Relaxed structures: Ca2CrTaO6

In Ca2CrTaO6, one Cr atom in 4 was replaced by Ti, Ni or Pb. All runs used one cell of 40 atoms, in which the atoms and the lattice relaxed.

Ca2CrTaO6 (C2/m), spin-polarized, not the ground state, relaxed in r2SCAN:
{"group": "C2/m", "cell": {"a": 9.418, "b": 5.477, "c": 5.48, "beta": 125.35}, "sites": [["Ca", "4i", 0.249, 0.5, 0.2343], ["Cr", "2a", 0, 0, 0], ["O", "4i", 0.2496, 0.5, 0.6591], ["O", "8j", 0.0492, 0.2495, 0.7991], ["Ta", "2d", 0, 0.5, 0.5]]}

Ca2CrTaO6 (C2/m), spin-polarized, not the ground state, relaxed in r2SCAN+rVV10:
{"group": "C2/m", "cell": {"a": 9.393, "b": 5.46, "c": 5.47, "beta": 125.38}, "sites": [["Ca", "4i", 0.2488, 0.5, 0.2345], ["Cr", "2a", 0, 0, 0], ["O", "4i", 0.2499, 0.5, 0.6589], ["O", "8j", 0.0495, 0.2493, 0.7995], ["Ta", "2d", 0, 0.5, 0.5]]}

Ti substituting for Cr in Ca2CrTaO6 (C2/m), 1 in 4, spin-polarized, not the ground state, relaxed in r2SCAN:
{"group": "C2/m", "cell": {"a": 10.996, "b": 10.965, "c": 9.455, "beta": 125.37}, "sites": [["Ca", "4i", 0.1144, 0.5, 0.7484], ["Ca", "4i", 0.1183, 0, 0.7456], ["Ca", "8j", 0.1177, 0.2521, 0.2508], ["Cr", "2b", 0, 0.5, 0], ["Cr", "4h", 0, 0.2504, 0.5], ["O", "4i", 0.1688, 0.5, 0.2499], ["O", "4i", 0.1751, 0, 0.2541], ["O", "8j", 0.0996, 0.3746, 0.4489], ["O", "8j", 0.0997, 0.1245, 0.9468], ["O", "8j", 0.1007, 0.1251, 0.4514], ["O", "8j", 0.1012, 0.375, 0.9523], ["O", "8j", 0.1715, 0.2518, 0.7509], ["Ta", "4e", 0.25, 0.25, 0], ["Ta", "4i", 0.2497, 0.5, 0.5006], ["Ti", "2a", 0, 0, 0]]}

Ti substituting for Cr in Ca2CrTaO6 (C2/m), 1 in 4, spin-polarized, not the ground state, relaxed in PBEsol:
{"group": "C2/m", "cell": {"a": 10.926, "b": 10.927, "c": 9.381, "beta": 125.3}, "sites": [["Ca", "4i", 0.1131, 0.5, 0.746], ["Ca", "4i", 0.1175, 0, 0.7459], ["Ca", "8j", 0.118, 0.2538, 0.2515], ["Cr", "2b", 0, 0.5, 0], ["Cr", "4h", 0, 0.2503, 0.5], ["O", "4i", 0.1685, 0.5, 0.2491], ["O", "4i", 0.1713, 0, 0.2485], ["O", "8j", 0.0978, 0.1244, 0.9479], ["O", "8j", 0.1002, 0.1257, 0.451], ["O", "8j", 0.1002, 0.3744, 0.4518], ["O", "8j", 0.1007, 0.3759, 0.9519], ["O", "8j", 0.17, 0.2505, 0.7494], ["Ta", "4e", 0.25, 0.25, 0], ["Ta", "4i", 0.2497, 0, 0.4996], ["Ti", "2a", 0, 0, 0]]}

Ti substituting for Cr in Ca2CrTaO6 (C2/m), 1 in 4, spin-polarized, not the ground state, relaxed in r2SCAN+rVV10:
{"group": "C2/m", "cell": {"a": 10.977, "b": 10.93, "c": 9.429, "beta": 125.4}, "sites": [["Ca", "4i", 0.1145, 0.5, 0.7483], ["Ca", "4i", 0.1183, 0, 0.7454], ["Ca", "8j", 0.1178, 0.252, 0.2506], ["Cr", "2b", 0, 0.5, 0], ["Cr", "4h", 0, 0.2504, 0.5], ["O", "4i", 0.1689, 0.5, 0.2497], ["O", "4i", 0.1752, 0, 0.2536], ["O", "8j", 0.0994, 0.1244, 0.9463], ["O", "8j", 0.0994, 0.3745, 0.4487], ["O", "8j", 0.1005, 0.1252, 0.4512], ["O", "8j", 0.101, 0.3751, 0.9522], ["O", "8j", 0.1716, 0.252, 0.7506], ["Ta", "4e", 0.25, 0.25, 0], ["Ta", "4i", 0.2497, 0.5, 0.5005], ["Ti", "2a", 0, 0, 0]]}

Ni substituting for Cr in Ca2CrTaO6 (C2/m), 1 in 4, spin-polarized, not the ground state, relaxed in r2SCAN:
{"group": "C2/m", "cell": {"a": 10.941, "b": 10.931, "c": 9.414, "beta": 125.22}, "sites": [["Ca", "4i", 0.1158, 0, 0.7493], ["Ca", "4i", 0.1205, 0.5, 0.7532], ["Ca", "8j", 0.1159, 0.2457, 0.2462], ["Cr", "2b", 0, 0.5, 0], ["Cr", "4h", 0, 0.2503, 0.5], ["Ni", "2a", 0, 0, 0], ["O", "4i", 0.1674, 0.5, 0.2448], ["O", "4i", 0.1762, 0, 0.2596], ["O", "8j", 0.0978, 0.3738, 0.4461], ["O", "8j", 0.1001, 0.3754, 0.9527], ["O", "8j", 0.1016, 0.1255, 0.4545], ["O", "8j", 0.1022, 0.1252, 0.951], ["O", "8j", 0.169, 0.2512, 0.7488], ["Ta", "4e", 0.25, 0.25, 0], ["Ta", "4i", 0.2479, 0.5, 0.4981]]}

Ni substituting for Cr in Ca2CrTaO6 (C2/m), 1 in 4, spin-polarized, not the ground state, relaxed in PBEsol:
{"group": "C2/m", "cell": {"a": 10.899, "b": 10.887, "c": 9.358, "beta": 125.24}, "sites": [["Ca", "4i", 0.1155, 0, 0.7498], ["Ca", "4i", 0.1206, 0.5, 0.7535], ["Ca", "8j", 0.1149, 0.2451, 0.2452], ["Cr", "2b", 0, 0.5, 0], ["Cr", "4h", 0, 0.2505, 0.5], ["Ni", "2a", 0, 0, 0], ["O", "4i", 0.1673, 0.5, 0.244], ["O", "4i", 0.1758, 0, 0.2581], ["O", "8j", 0.0971, 0.3733, 0.4458], ["O", "8j", 0.0995, 0.3758, 0.9527], ["O", "8j", 0.1006, 0.126, 0.4542], ["O", "8j", 0.1014, 0.1251, 0.9492], ["O", "8j", 0.1689, 0.2522, 0.7471], ["Ta", "4e", 0.25, 0.25, 0], ["Ta", "4i", 0.248, 0.5, 0.4977]]}

Ni substituting for Cr in Ca2CrTaO6 (C2/m), 1 in 4, spin-polarized, not the ground state, relaxed in r2SCAN+rVV10:
{"group": "C2/m", "cell": {"a": 10.92, "b": 10.892, "c": 9.385, "beta": 125.23}, "sites": [["Ca", "4i", 0.1158, 0, 0.7491], ["Ca", "4i", 0.1205, 0.5, 0.753], ["Ca", "8j", 0.116, 0.2457, 0.246], ["Cr", "2b", 0, 0.5, 0], ["Cr", "4h", 0, 0.2502, 0.5], ["Ni", "2a", 0, 0, 0], ["O", "4i", 0.1679, 0.5, 0.2449], ["O", "4i", 0.1759, 0, 0.2588], ["O", "8j", 0.0977, 0.3737, 0.446], ["O", "8j", 0.0998, 0.3754, 0.9522], ["O", "8j", 0.1013, 0.1256, 0.454], ["O", "8j", 0.1021, 0.1248, 0.9514], ["O", "8j", 0.1691, 0.2509, 0.7486], ["Ta", "4e", 0.25, 0.25, 0], ["Ta", "4i", 0.2479, 0.5, 0.498]]}

Pb substituting for Cr in Ca2CrTaO6 (C2/m), 1 in 4, spin-polarized, not the ground state, relaxed in r2SCAN:
{"group": "C2/m", "cell": {"a": 11.089, "b": 11.106, "c": 9.556, "beta": 125.08}, "sites": [["Ca", "4i", 0.1164, 0.5, 0.7349], ["Ca", "4i", 0.1425, 0, 0.7504], ["Ca", "8j", 0.1371, 0.2586, 0.2567], ["Cr", "2b", 0, 0.5, 0], ["Cr", "4h", 0, 0.2448, 0.5], ["O", "4i", 0.0758, 0, 0.274], ["O", "4i", 0.085, 0.5, 0.2479], ["O", "8j", 0.0757, 0.2356, 0.7533], ["O", "8j", 0.1444, 0.375, 0.5392], ["O", "8j", 0.1461, 0.3751, 0.042], ["O", "8j", 0.1547, 0.1257, 0.5578], ["O", "8j", 0.1784, 0.1315, 0.0861], ["Pb", "2a", 0, 0, 0], ["Ta", "4e", 0.25, 0.25, 0], ["Ta", "4i", 0.2496, 0.5, 0.4981]]}

Pb substituting for Cr in Ca2CrTaO6 (C2/m), 1 in 4, spin-polarized, not the ground state, relaxed in PBEsol:
{"group": "C2/m", "cell": {"a": 11.041, "b": 11.057, "c": 9.514, "beta": 125.12}, "sites": [["Ca", "4i", 0.1156, 0.5, 0.7337], ["Ca", "4i", 0.1435, 0, 0.7503], ["Ca", "8j", 0.1374, 0.2589, 0.2568], ["Cr", "2b", 0, 0.5, 0], ["Cr", "4h", 0, 0.2446, 0.5], ["O", "4i", 0.0738, 0, 0.2738], ["O", "4i", 0.0848, 0.5, 0.2467], ["O", "8j", 0.0748, 0.235, 0.7524], ["O", "8j", 0.1435, 0.3745, 0.5387], ["O", "8j", 0.1453, 0.3755, 0.0416], ["O", "8j", 0.1547, 0.1262, 0.5585], ["O", "8j", 0.1799, 0.1314, 0.0893], ["Pb", "2a", 0, 0, 0], ["Ta", "4e", 0.25, 0.25, 0], ["Ta", "4i", 0.2494, 0.5, 0.4982]]}

Pb substituting for Cr in Ca2CrTaO6 (C2/m), 1 in 4, spin-polarized, not the ground state, relaxed in r2SCAN+rVV10:
{"group": "C2/m", "cell": {"a": 11.07, "b": 11.067, "c": 9.527, "beta": 125.12}, "sites": [["Ca", "4i", 0.1159, 0.5, 0.7346], ["Ca", "4i", 0.1425, 0, 0.7505], ["Ca", "8j", 0.1368, 0.2583, 0.2567], ["Cr", "2b", 0, 0.5, 0], ["Cr", "4h", 0, 0.2448, 0.5], ["O", "4i", 0.0751, 0, 0.2734], ["O", "4i", 0.0849, 0.5, 0.2478], ["O", "8j", 0.0755, 0.2352, 0.753], ["O", "8j", 0.1443, 0.3748, 0.5393], ["O", "8j", 0.1458, 0.3751, 0.0419], ["O", "8j", 0.1548, 0.1258, 0.5579], ["O", "8j", 0.1788, 0.1312, 0.0869], ["Pb", "2a", 0, 0, 0], ["Ta", "4e", 0.25, 0.25, 0], ["Ta", "4i", 0.2496, 0.5, 0.4982]]}
